Tetragonal Mg2ZnSeTe2 from first principles

This crystal was built from Hg2ZnSeTe2 (I-4m2; itself made from HgTe by substitution) by replacing Hg by Mg.

r2SCAN: meta-GGA DFT (our DFT code), gave the structure
HSE06: hybrid DFT (our DFT code), relaxed for itself
PBEsol: plane-wave DFT (our DFT code), relaxed for itself

Computing times, on virtual CPUs of a shared AMD EPYC server
Method | k-points | One run
r2SCAN (our DFT code) | 5×5×5 | 40 s on 1 CPU
PBEsol (our DFT code) | 5×5×5 | 24 s on 1 CPU
TASK (VASP) | 5×5×5 | not given
LAK (VASP) | 5×5×5 | not given
HSE06 (our DFT code) | 4×4×4 | 53 s on 2 CPUs
HISS (our DFT code) | 4×4×4 | 52 s on 2 CPUs
One run is the wall time to compute the 6-atom cell from scratch, at fixed geometry with those k-points, plus any analysis of its bands, orbitals and charges, which differs between methods. Semilocal runs correct the energies, forces and stresses of HSE06 (our DFT code) and HISS (our DFT code) for a coarse k-mesh, and a single run's time leaves them out.

Spin-orbit coupling is left out of the properties listed below, though the crystal holds Te. The HSE06 k-mesh is coarse, which can put its gap about 0.1 eV off.

data_Mg2ZnSeTe2
_symmetry_space_group_name_H-M 'I-4m2'
_symmetry_Int_Tables_number 119
_cell_length_a 4.372
_cell_length_b 4.372
_cell_length_c 18.498
_cell_angle_alpha 90
_cell_angle_beta 90
_cell_angle_gamma 90
loop_
_atom_site_label
_atom_site_fract_x
_atom_site_fract_y
_atom_site_fract_z
Zn1 0 0 0.5
Se1 0.5 0 0.25
Te1 0 0.5 0.0816
Mg1 0 0 0.1734

Mg has 2 Se at 2.61 and 2 Te at 2.77 Å; Zn has 4 Te at 2.66 Å.

At 0 K, r2SCAN finds no imaginary vibration at the zone centre.

Property | Method and value
Band gap (eV) | r2SCAN gives 2.11, HSE06 gives 2.44, PBEsol gives 1.49
Formation energy (eV/atom) | r2SCAN gives −1.008, HSE06 gives −1.006, PBEsol gives −0.792
Volume per atom (Å³) | r2SCAN gives 29.47, HSE06 gives 29.62, PBEsol gives 29.06
Mean static permittivity | PBEsol gives 8.9
Bulk modulus (GPa) | PBEsol gives 44
Harmonic-mean electron mass (m_e) | r2SCAN gives 0.181, HSE06 gives 0.174, PBEsol gives 0.144

In r2SCAN the gap is direct; the valence edge is mainly Te p. TASK in the program VASP disagrees on the band gap, giving 3.15 eV.